Relaxed structures: KPb2

In KPb2, a fraction x of the Pb atoms was replaced by P. Every composition used one cell of 6 atoms with 4 of these sites, and the atoms and the lattice relaxed.

KPb2 (Fd-3m), relaxed in LDA (SIESTA):
{"group": "Fd-3m", "origin": 2, "cell": {"a": 9.291}, "sites": [["K", "8b", 0.125, 0.125, 0.625], ["Pb", "16c", 0, 0, 0]]}

K2Pb3P (R-3m), unstable to distortion according to a learned potential, relaxed in PBE (Quantum ESPRESSO):
{"group": "R-3m", "cell": {"a": 6.606, "c": 15.419}, "sites": [["K", "6c", 0, 0, 0.3728], ["P", "3a", 0, 0, 0], ["Pb", "9d", 0, 0.5, 0.5]]}

K2Pb3P (R-3m), unstable to distortion according to a learned potential, relaxed in LDA (SIESTA):
{"group": "R-3m", "cell": {"a": 6.411, "c": 14.938}, "sites": [["K", "6c", 0, 0, 0.3731], ["P", "3a", 0, 0, 0], ["Pb", "9d", 0, 0.5, 0.5]]}

KPbP (Imma), unstable to distortion according to a learned potential, relaxed in PBE (Quantum ESPRESSO):
{"group": "Imma", "cell": {"a": 6.298, "b": 6.432, "c": 8.478}, "sites": [["K", "4e", 0, 0.25, 0.8578], ["P", "4b", 0, 0, 0.5], ["Pb", "4c", 0.25, 0.25, 0.25]]}

KPbP (Imma), unstable to distortion according to a learned potential, relaxed in LDA (SIESTA):
{"group": "Imma", "cell": {"a": 6.113, "b": 6.197, "c": 8.318}, "sites": [["K", "4e", 0, 0.25, 0.8893], ["P", "4c", 0.25, 0.25, 0.25], ["Pb", "4b", 0, 0, 0.5]]}

K2PbP3 (R-3m), unstable to distortion according to a learned potential, relaxed in PBE (Quantum ESPRESSO):
{"group": "R-3m", "cell": {"a": 5.86, "c": 14.837}, "sites": [["K", "6c", 0, 0, 0.3833], ["P", "9d", 0, 0.5, 0.5], ["Pb", "3a", 0, 0, 0]]}

K2PbP3 (R-3m), unstable to distortion according to a learned potential, relaxed in LDA (SIESTA):
{"group": "R-3m", "cell": {"a": 5.683, "c": 14.597}, "sites": [["K", "6c", 0, 0, 0.3837], ["P", "9d", 0, 0.5, 0.5], ["Pb", "3a", 0, 0, 0]]}

KP2 (Fd-3m), unstable to distortion according to a learned potential, relaxed in LDA (SIESTA):
{"group": "Fd-3m", "origin": 2, "cell": {"a": 7.681}, "sites": [["K", "8b", 0.125, 0.125, 0.625], ["P", "16c", 0, 0, 0]]}
